CaCoCr3O8 (R-3m)

The starting structure is that of CaCo4O8 (R-3m), with the Co on one of its sites replaced by Cr.

Method
VASP relaxed the atoms and the lattice in PBE+U, with PBE PAW potentials (O, Ca_pv, Cr_pv, Co), a 520 eV cutoff, Gaussian smearing of 0.05 eV, U = 3.7 eV on Cr d, U = 3.32 eV on Co d and 5×5×5 k-points along the computed cell's own vectors. r2SCAN was run once at that geometry, with no U, from the same starting spins. Its potential for Cr has the 3p shell in the core. The spins are collinear and spin–orbit coupling is left out, so no moment has an orbital part. An atom's moment is the part within a sphere round it, so the atoms' moments needn't add up to the cell's. In a test, such moments on V to Ni lay typically 0.2 to 0.4 μB from measured ordered moments. In a test, a search of spin orders like the one below ended with antiparallel spins for three in four known antiferromagnets, and with parallel ones for seven in eight ferromagnets.

Computing times, on virtual CPUs of a shared Intel Xeon server
Method | k-points | Work | Runs | Total CPU time
PBE+U (VASP) | 5×5×5 | 1 cell of 13 atoms, relaxed | 13 | 11 h
r2SCAN (VASP) | 5×5×5 | 1 cell of 13 atoms, fixed geometry | 1 | 18 min
A total includes any relaxation, mostly from another method's geometry, and further runs for band edges, spin states, other properties or references, whose cells and meshes can differ.

In a metal, r2SCAN tends to overstate moments. The PBE+U formation energy is against the pure elements, each relaxed by the same method but with no U on Cr or Co. It includes the fitted corrections of Wang et al. (2021) that the Materials Project uses: −0.687 eV for each O, −1.999 eV for each Cr and −1.638 eV for each Co. In a test on known compounds, such values lay typically 0.05 eV per atom from measured enthalpies, and over 0.18 in one case of ten. It doesn't show whether the crystal is stable against other compounds.

Results
Property | Method and value
Net spin moment of the 13-atom cell | PBE+U gives 7.00 μB, r2SCAN gives 7.00 μB
Formation energy | PBE+U gives −2.119 eV/atom
Volume | PBE+U gives 12.56 Å³ per atom

In PBE+U the state given has parallel spins, and no gap or one of under 0.1 eV. Its spins started with sizes of 4 μB on Cr and 0.6 μB on Co. The crystal was first relaxed from a start with parallel spins, and two other patterns of signs were then tried at that geometry. The first state is the one given. The nearest other had antiparallel spins that cancel, and lay within 1 meV per atom of Cr of it, above or below. So small a difference leaves the true order open. The same was done from high starting moments on Co, which ended 3 meV per atom higher, with up to 1.9 μB on Co. The relaxation kept the symmetry of the atoms and their starting spins. Any distortions of under 0.02 Å were then averaged out.

Structure
The crystal is trigonal, R-3m (No. 166, hexagonal axes), with a = 5.813 Å, c = 16.737 Å. These and the sites are of the conventional cell, and the computed one has 13 atoms.

Element | Site | Position | Spin moment in PBE+U (μB) | Spin moment in r2SCAN (μB)
O | 18h | 0.1664, 0.3328, 0.0616 | −0.05 | −0.03
O | 6c | 0, 0, 0.2765 | −0.17 | −0.13
Ca | 3b | 0, 0, 1/2 | 0.00 | 0.00
Cr | 9e | 0, 1/2, 0 | 2.50 | 2.43
Co | 3a | 0, 0, 0 | 0.06 | 0.03